Relaxed structures: AgAsO3

In AgAsO3, every As atom was replaced by P, Sb or Bi. Each began in the structure of AgAsO3, and the atoms and the lattice relaxed within its symmetry.

AgAsO3 (C2/m), relaxed in LDA (GPAW):
{"group": "C2/m", "cell": {"a": 4.983, "b": 8.459, "c": 6.028, "beta": 111.82}, "sites": [["Ag", "4i", 0.213, 0, 0.4186], ["As", "4g", 0, 0.3297, 0], ["O", "4i", 0.1979, 0.5, 0.1864], ["O", "8j", 0.2237, 0.3093, 0.815]]}

AgAsO3 (C2/m), relaxed in r2SCAN-L (VASP):
{"group": "C2/m", "cell": {"a": 5.046, "b": 8.512, "c": 6.262, "beta": 112.69}, "sites": [["Ag", "4i", 0.2092, 0, 0.4146], ["As", "4g", 0, 0.3297, 0], ["O", "4i", 0.1973, 0.5, 0.1823], ["O", "8j", 0.2191, 0.3082, 0.8195]]}

AgAsO3 (C2/m), relaxed in optB88-vdW (SIESTA):
{"group": "C2/m", "cell": {"a": 5.155, "b": 8.686, "c": 6.215, "beta": 114.16}, "sites": [["Ag", "4i", 0.2087, 0, 0.4099], ["As", "4g", 0, 0.329, 0], ["O", "4i", 0.2057, 0.5, 0.1887], ["O", "8j", 0.2086, 0.3062, 0.8083]]}

AgPO3 (C2/m), relaxed in LDA (GPAW):
{"group": "C2/m", "cell": {"a": 4.653, "b": 7.867, "c": 6.151, "beta": 111.47}, "sites": [["Ag", "4i", 0.2051, 0, 0.4099], ["O", "4i", 0.1894, 0.5, 0.1689], ["O", "8j", 0.2266, 0.3079, 0.8349], ["P", "4g", 0, 0.3303, 0]]}

AgPO3 (C2/m), relaxed in r2SCAN-L (VASP):
{"group": "C2/m", "cell": {"a": 4.68, "b": 7.917, "c": 6.417, "beta": 111.27}, "sites": [["Ag", "4i", 0.2015, 0, 0.4014], ["O", "4i", 0.0264, 0.5, 0.8379], ["O", "8j", 0.1148, 0.1929, 0.8406], ["P", "4g", 0, 0.3308, 0]]}

AgPO3 (C2/m), relaxed in optB88-vdW (SIESTA):
{"group": "C2/m", "cell": {"a": 4.763, "b": 7.993, "c": 6.338, "beta": 112.0}, "sites": [["Ag", "4i", 0.2038, 0, 0.4063], ["O", "4i", 0.0227, 0.5, 0.8327], ["O", "8j", 0.1122, 0.1933, 0.8349], ["P", "4g", 0, 0.3299, 0]]}

AgSbO3 (C2/m), relaxed in PBEsol (VASP) (doubtful: two programs disagree under PBEsol):
{"group": "C2/m", "cell": {"a": 5.399, "b": 9.27, "c": 6.154, "beta": 114.41}, "sites": [["Ag", "4i", 0.2135, 0, 0.4047], ["O", "4i", 0.2111, 0.5, 0.2009], ["O", "8j", 0.2149, 0.311, 0.8014], ["Sb", "4g", 0, 0.3305, 0]]}

AgSbO3 (C2/m), relaxed in LDA (GPAW):
{"group": "C2/m", "cell": {"a": 5.322, "b": 9.145, "c": 6.046, "beta": 114.38}, "sites": [["Ag", "4i", 0.2143, 0, 0.406], ["O", "4i", 0.2117, 0.5, 0.2002], ["O", "8j", 0.2156, 0.3111, 0.8015], ["Sb", "4g", 0, 0.3305, 0]]}

AgSbO3 (C2/m), relaxed in r2SCAN-L (VASP):
{"group": "C2/m", "cell": {"a": 5.425, "b": 9.238, "c": 6.269, "beta": 114.71}, "sites": [["Ag", "4i", 0.2108, 0, 0.4053], ["O", "4i", 0.2086, 0.5, 0.1972], ["O", "8j", 0.2122, 0.3099, 0.8047], ["Sb", "4g", 0, 0.3302, 0]]}

AgSbO3 (C2/m), relaxed in optB88-vdW (SIESTA):
{"group": "C2/m", "cell": {"a": 5.562, "b": 9.469, "c": 6.083, "beta": 115.4}, "sites": [["Ag", "4i", 0.1776, 0, 0.3878], ["O", "4i", 0.015, 0.5, 0.79], ["O", "8j", 0.0965, 0.192, 0.7893], ["Sb", "4g", 0, 0.3298, 0]]}

AgBiO3 (C2/m), relaxed in LDA (GPAW):
{"group": "C2/m", "cell": {"a": 5.64, "b": 9.76, "c": 5.831, "beta": 116.43}, "sites": [["Ag", "4i", 0.1628, 0, 0.3749], ["Bi", "4g", 0, 0.3311, 0], ["O", "4i", 0.0126, 0.5, 0.7688], ["O", "8j", 0.0847, 0.1828, 0.7837]]}

AgBiO3 (C2/m), relaxed in r2SCAN-L (VASP):
{"group": "C2/m", "cell": {"a": 5.773, "b": 9.869, "c": 6.075, "beta": 116.46}, "sites": [["Ag", "4i", 0.1713, 0, 0.3779], ["Bi", "4g", 0, 0.3304, 0], ["O", "4i", 0.0094, 0.5, 0.7748], ["O", "8j", 0.0875, 0.1842, 0.7872]]}

AgBiO3 (C2/m), relaxed in optB88-vdW (SIESTA):
{"group": "C2/m", "cell": {"a": 5.856, "b": 10.086, "c": 5.969, "beta": 117.47}, "sites": [["Ag", "4i", 0.1628, 0, 0.3636], ["Bi", "4g", 0, 0.3305, 0], ["O", "4i", 0.0104, 0.5, 0.7649], ["O", "8j", 0.0799, 0.1849, 0.7728]]}

AgPO3 (C2/m), held on the lattice of AgAsO3, relaxed in LDA (GPAW):
{"group": "C2/m", "cell": {"a": 4.983, "b": 8.459, "c": 6.028, "beta": 111.82}, "sites": [["Ag", "4i", 0.2077, 0, 0.4081], ["O", "4i", 0.1739, 0.5, 0.176], ["O", "8j", 0.2301, 0.303, 0.8302], ["P", "4g", 0, 0.3292, 0]]}

AgPO3 (C2/m), held on the lattice of AgAsO3, relaxed in r2SCAN-L (VASP):
{"group": "C2/m", "cell": {"a": 5.046, "b": 8.512, "c": 6.261, "beta": 112.69}, "sites": [["Ag", "4i", 0.2017, 0, 0.4008], ["O", "4i", 0.1744, 0.5, 0.1726], ["O", "8j", 0.2276, 0.3012, 0.833], ["P", "4g", 0, 0.3292, 0]]}

AgPO3 (C2/m), held on the lattice of AgAsO3, relaxed in optB88-vdW (SIESTA):
{"group": "C2/m", "cell": {"a": 5.155, "b": 8.685, "c": 6.215, "beta": 114.16}, "sites": [["Ag", "4i", 0.2011, 0, 0.3985], ["O", "4i", 0.1792, 0.5, 0.1788], ["O", "8j", 0.2226, 0.2999, 0.8256], ["P", "4g", 0, 0.3283, 0]]}
